Relaxed structures: WMoSe2Te2

In WMoSe2Te2, one Te atom in 8 was replaced by S or Bi. All runs used one cell of 24 atoms, in which the atoms and the lattice relaxed.

S substituting for Te in WMoSe2Te2 (P-6m2), 1 in 8, relaxed in rev-vdW-DF2 (VASP):
{"group": "P3m1", "cell": {"a": 6.775, "c": 13.599}, "sites": [["Mo", "1b", "1/3", "2/3", 0.9973], ["Mo", "3d", 0.3237, 0.1619, 0.9971], ["S", "1a", 0, 0, 0.8887], ["Se", "1b", "1/3", "2/3", 0.3783], ["Se", "1b", "1/3", "2/3", 0.6218], ["Se", "3d", 0.3321, 0.1661, 0.622], ["Se", "3d", 0.3339, 0.167, 0.3782], ["Te", "1a", 0, 0, 0.1405], ["Te", "3d", 0.5003, 0.0006, 0.86], ["Te", "3d", 0.5007, 0.0013, 0.1338], ["W", "1a", 0, 0, 0.4995], ["W", "3d", 0.5001, 0.0002, 0.5002]]}

Bi substituting for Te in WMoSe2Te2 (P-6m2), 1 in 8, relaxed in rev-vdW-DF2 (VASP):
{"group": "P3m1", "cell": {"a": 6.78, "c": 13.776}, "sites": [["Bi", "1a", 0, 0, 0.8485], ["Mo", "1b", "1/3", "2/3", 0.0015], ["Mo", "3d", 0.3306, 0.1653, 0.003], ["Se", "1b", "1/3", "2/3", 0.3788], ["Se", "1b", "1/3", "2/3", 0.6197], ["Se", "3d", 0.3332, 0.1666, 0.3789], ["Se", "3d", 0.3339, 0.167, 0.6194], ["Te", "1a", 0, 0, 0.1391], ["Te", "3d", 0.5001, 0.0003, 0.8653], ["Te", "3d", 0.5005, 0.001, 0.1387], ["W", "1a", 0, 0, 0.4993], ["W", "3d", 0.0002, 0.5001, 0.4991]]}
